Relaxed structures: NbW2Mo

One point defect at a time was put into NbW2Mo: Nb-on-Mo antisite; W vacancy. The perfect cell has 32 atoms. Its lattice was held, and the atoms relaxed.

NbW2Mo (C2/m), relaxed in PBE (VASP):
{"group": "C2/m", "cell": {"a": 5.533, "b": 9.085, "c": 2.776, "beta": 109.45}, "sites": [["Mo", "2d", 0, 0.5, 0.5], ["Nb", "2c", 0, 0, 0.5], ["W", "4e", 0.25, 0.25, 0]]}

A neutral Nb-on-Mo antisite in NbW2Mo (C2/m), 32-atom cell, relaxed in PBE (VASP):
{"group": "C2/m", "cell": {"a": 15.652, "b": 9.085, "c": 9.051, "beta": 125.11}, "sites": [["Mo", "2d", 0, 0.5, 0.5], ["Mo", "4i", 0.1247, 0.5, 0.8741], ["Mo", "4i", 0.1256, 0, 0.3771], ["Mo", "4i", 0.25, 0, 0.7498], ["Nb", "2a", 0, 0, 0], ["Nb", "2b", 0, 0.5, 0], ["Nb", "2c", 0, 0, 0.5], ["Nb", "4i", 0.1248, 0.5, 0.3753], ["Nb", "4i", 0.126, 0, 0.874], ["Nb", "4i", 0.2499, 0.5, 0.75], ["W", "4e", 0.25, 0.25, 0], ["W", "4f", 0.25, 0.25, 0.5], ["W", "8j", 0, 0.2502, 0.7499], ["W", "8j", 0.1248, 0.2504, 0.6248], ["W", "8j", 0.1258, 0.2518, 0.1257]]}

A neutral W vacancy in NbW2Mo (C2/m), 32-atom cell, relaxed in PBE (VASP):
31
Lattice="-7.3766 4.5425 -2.6144 -7.3766 -4.5425 -2.6144 -7.3803 0 5.2391" pbc="T T T"
Nb -15.211 -0.007 -3.914
Mo -12.444 -0.024 -3.927
W -11.53 -2.261 -2.617
W -8.753 -2.281 -2.618
W -11.527 2.277 -2.616
W -8.74 2.259 -2.611
Mo -18.899 -0.009 -1.295
Nb -16.133 -0.005 -1.303
Mo -13.372 0 -1.303
Nb -10.61 0.005 -1.303
Mo -7.844 0.009 -1.31
Nb -5.099 0.06 -1.337
W -15.216 -2.277 0.01
W -12.458 -2.274 0.011
W -9.683 -2.271 0.005
W -6.909 -2.268 -0.002
W -15.213 2.261 0.011
W -12.455 2.273 0.023
W -9.683 2.271 0.005
W -6.912 2.269 -0.014
Nb -17.062 0 1.317
Mo -14.3 0.024 1.321
Nb -11.532 0.007 1.308
Mo -8.76 -0.001 1.323
Nb -5.995 0 1.312
Mo -3.23 0.001 1.301
W -13.374 -2.271 2.624
W -10.614 -2.262 2.627
W -10.627 2.283 2.62
Mo -9.685 0 3.931
Nb -6.892 -0.06 3.961
